Relaxed structures: Sn2GeSiO8

In Sn2GeSiO8, every Sn atom was replaced by Zr or Pb. Each began in the structure of Sn2GeSiO8, and the atoms and the lattice relaxed within its symmetry.

Sn2GeSiO8 (P3), unstable to distortion according to a learned potential, relaxed in PBEsol (VASP):
{"group": "P3", "cell": {"a": 5.358, "c": 9.575}, "sites": [["Ge", "1b", "1/3", "2/3", 0.5632], ["O", "1a", 0, 0, 0.2335], ["O", "1b", "1/3", "2/3", 0.7431], ["O", "3d", 0.0238, 0.298, 0.0068], ["O", "3d", 0.0287, 0.6713, 0.4993], ["Si", "1a", 0, 0, 0.0651], ["Sn", "1a", 0, 0, 0.4337], ["Sn", "1b", "1/3", "2/3", 0.9432]]}

Zr2GeSiO8 (P3), relaxed in PBEsol (VASP):
{"group": "P3", "cell": {"a": 5.861, "c": 9.675}, "sites": [["Ge", "1b", "1/3", "2/3", 0.5623], ["O", "1a", 0, 0, 0.2315], ["O", "1b", "1/3", "2/3", 0.7422], ["O", "3d", 0.1136, 0.7614, 0.501], ["O", "3d", 0.1516, 0.3035, 0.0075], ["Si", "1a", 0, 0, 0.0631], ["Zr", "1a", 0, 0, 0.4327], ["Zr", "1b", "1/3", "2/3", 0.9426]]}

Pb2GeSiO8 (P3), held on the lattice of Sn2GeSiO8, relaxed in PBEsol (VASP):
{"group": "P3", "cell": {"a": 5.358, "c": 9.575}, "sites": [["Ge", "1b", "1/3", "2/3", 0.5642], ["O", "1a", 0, 0, 0.2315], ["O", "1b", "1/3", "2/3", 0.7424], ["O", "3d", 0.0122, 0.6362, 0.4976], ["O", "3d", 0.2947, 0.0166, 0.0034], ["Pb", "1a", 0, 0, 0.4418], ["Pb", "1b", "1/3", "2/3", 0.9525], ["Si", "1a", 0, 0, 0.0645]]}
